Crystal record: Be2AlRh3 (P-3m1)

This crystal was derived from BeRh (Pm-3m) by replacing 33.3% of the Be by Al in an ordered pattern.

We optimised the atoms and lattice with plane-wave PBEsol in VASP, keeping the symmetry. For comparison we relaxed it with the machine-learned potential PET-OMAD-S.

Computing times, on virtual CPUs of a shared Intel Xeon server
Method | k-points | One run
PBEsol (VASP) | 11×11×8 | 63 s on 1 CPU
LAK (VASP) | 11×11×8 | 3.4 min on 1 CPU
PET-OMAD-S | n/a | under 1 s on 1 CPU
One run is the wall time to compute the 6-atom cell from scratch, at fixed geometry with those k-points, plus any analysis of its bands, orbitals and charges, which differs between methods.

The thermal expansion is from quasi-harmonic theory to first order, for the perfect crystal. Against 85 measured crystals, PBEsol's mean coefficient was typically 8% off in insulators and 12% in metals, mostly too low, and one time in ten a quarter off or more. The phonons were computed in supercells, with k-meshes of their own and a smearing of 0.3 eV. The learned potential's expansion is only a rough guide: typically 10% off PBEsol's, and at times a third or more. A metal's electrons add a small part, which the learned potential leaves out. The heat capacity is that of harmonic phonons and any free electrons at the static lattice, with the work of expansion. Against 97 measured crystals, PBEsol's heat capacity was typically 1.5% off, and one time in ten 5% or more.

The crystal is trigonal (P-3m1). Its primitive cell in extended XYZ format, in Å:
6
Lattice="2.8316 0 2.8316 0 2.8316 2.8316 -2.8455 -2.8455 2.8455" pbc="T T T"
Al 0 0 0
Be -0.009 -0.009 2.841
Be -0.005 -0.005 5.668
Rh -1.395 -1.395 4.227
Rh 1.381 1.381 4.282
Rh -1.423 -1.423 1.423

Formation energy (eV/atom): PBEsol gives −0.779, PET-OMAD-S gives −0.776
Volume per atom (Å³): PBEsol gives 11.41, PET-OMAD-S gives 11.41
Mean linear thermal expansion coefficient at 300 K (10⁻⁶/K): PBEsol gives 8.53, PET-OMAD-S gives 9.57
Heat capacity at constant pressure at 300 K (J/(K·mol of atoms)): PBEsol gives 21.7, PET-OMAD-S gives 21.7

It has no band gap in PBEsol, and the states at the Fermi level are mainly Rh d.

At 0 K, PBEsol finds no imaginary vibration at the zone centre. Its PBEsol energy of mixing from BeRh and AlRh in the Pm-3m structure is −4 meV/atom.